Relaxed structures: Cd4Hg2S5Te

One point defect at a time was put into Cd4Hg2S5Te: Cd vacancy; S-on-Hg antisite. The perfect cell has 24 atoms. Its lattice was held, and the atoms relaxed.

Cd4Hg2S5Te (C222), relaxed in r2SCAN:
{"group": "C222", "cell": {"a": 6.027, "b": 17.896, "c": 6.022}, "sites": [["Cd", "8l", 0.2365, 0.4102, 0.7301], ["Hg", "4k", 0.25, 0.25, 0.239], ["S", "2c", 0, 0.5, 0.5], ["S", "4g", 0, 0.3331, 0], ["S", "4h", 0, 0.1709, 0.5], ["Te", "2a", 0, 0, 0]]}

Cd4Hg2S5Te (C222), relaxed in PBEsol:
{"group": "C222", "cell": {"a": 5.966, "b": 17.749, "c": 5.965}, "sites": [["Cd", "8l", 0.2363, 0.4102, 0.2303], ["Hg", "4k", 0.25, 0.25, 0.7397], ["S", "2b", 0, 0.5, 0], ["S", "4g", 0, 0.1708, 0], ["S", "4h", 0, 0.333, 0.5], ["Te", "2d", 0, 0, 0.5]]}

A neutral Cd vacancy in Cd4Hg2S5Te (C222), 24-atom cell, relaxed in r2SCAN:
23
Lattice="6.0272 0 6.0222 -6.0272 0 6.0222 3.0136 -8.9481 0" pbc="T T T"
Cd 1.371 -7.27 1.636
Cd 1.646 -1.626 1.628
S -0.022 -8.944 3.031
S -0.006 -3.025 3.026
S 2.991 -5.988 3.096
Cd -1.45 -7.33 4.435
Cd 4.423 -1.633 4.353
Hg 1.53 -4.523 4.529
Cd -1.525 -1.518 4.468
Te 3.229 -8.685 5.812
S 5.959 -5.995 6.012
S -2.967 -3.017 6.011
S 3.006 -2.997 6.022
S -0.014 -5.944 6.055
Te 5.991 -0.02 6.055
Hg 4.56 -4.504 7.459
Cd 1.431 -7.408 7.635
Hg -1.596 -4.591 7.607
Cd 1.549 -1.523 7.551
S 2.993 -5.892 9.038
S 0.027 -3.042 8.983
S -2.998 -0.039 9.022
Hg 1.431 -4.521 10.649

A neutral Cd vacancy in Cd4Hg2S5Te (C222), 24-atom cell, relaxed in PBEsol:
23
Lattice="5.9659 0 5.9645 -5.9659 0 5.9645 2.983 -8.8747 0" pbc="T T T"
Cd 1.352 -7.198 1.624
Cd 1.633 -1.611 1.615
S -0.007 -3.001 3.002
S 2.981 -0.024 2.988
S 2.973 -5.958 3.082
Cd 4.37 -1.618 4.311
Cd -1.44 -7.28 4.397
Cd -1.497 -1.49 4.443
Hg 1.507 -4.491 4.483
Te 3.242 -8.572 5.711
S 5.884 -5.952 5.949
S -0.013 -5.908 6.001
S -2.934 -2.994 5.956
S 2.97 -2.977 5.966
Te 5.92 -0.024 6.006
Hg 4.509 -4.465 7.402
Cd 1.432 -7.381 7.544
Hg -1.576 -4.553 7.535
Cd 1.522 -1.494 7.463
S 0.025 -3.011 8.894
S 5.944 -8.872 8.966
S 2.957 -5.855 8.95
Hg 1.417 -4.482 10.54

A neutral S-on-Hg antisite in Cd4Hg2S5Te (C222), 24-atom cell, relaxed in r2SCAN:
24
Lattice="6.0272 0 6.0222 -6.0272 0 6.0222 3.0136 -8.9481 0" pbc="T T T"
Cd 1.62 -1.637 1.525
Cd 1.578 -7.46 1.606
S -0.53 -2.607 2.443
S 2.982 -0.029 2.998
S 0.015 -8.865 3.054
S 2.958 -5.908 3.056
Cd -1.383 -7.177 4.291
Cd 4.519 -7.371 4.369
Cd 4.331 -1.7 4.419
Cd -1.685 -1.689 4.473
S 1.031 -3.837 5.095
S 6.128 -6.11 5.933
S 0.36 -5.666 5.922
Te -0.011 -0.067 6.037
S 2.745 -3.168 6.098
S -2.916 -3.139 6.139
Hg -1.438 -5.06 7.521
Hg 4.862 -4.773 7.545
Cd 1.569 -1.577 7.809
Cd 1.674 -7.457 7.873
S -0.101 -3.108 9.029
S 3.016 -5.726 9.068
Hg 1.388 -4.196 10.712
Te 3.107 -8.931 11.858

A neutral S-on-Hg antisite in Cd4Hg2S5Te (C222), 24-atom cell, relaxed in PBEsol:
24
Lattice="5.9659 0 5.9645 -5.9659 0 5.9645 2.983 -8.8747 0" pbc="T T T"
Cd 1.579 -1.6 1.479
Cd 1.514 -7.326 1.586
S -0.165 -2.892 2.722
S 0.006 -8.803 2.997
S 2.903 -5.884 3.056
Cd 4.529 -7.333 4.228
Cd -1.597 -1.618 4.309
Cd -1.303 -7.138 4.352
Cd 4.275 -1.669 4.376
S 1.095 -3.946 5.078
S 6.012 -6.041 5.864
Te 0.035 -0.058 5.916
S 0.22 -5.677 6.047
S -2.908 -3.018 5.959
S 2.769 -3.113 6.114
Hg 4.645 -4.644 7.37
Hg -1.627 -4.651 7.5
Cd 1.613 -7.345 7.646
Cd 1.486 -1.542 7.735
S -2.964 -0.042 8.865
S 3.017 -5.767 8.991
S -0.093 -3.071 8.981
Hg 1.433 -4.34 10.552
Te 3.012 -8.86 11.783
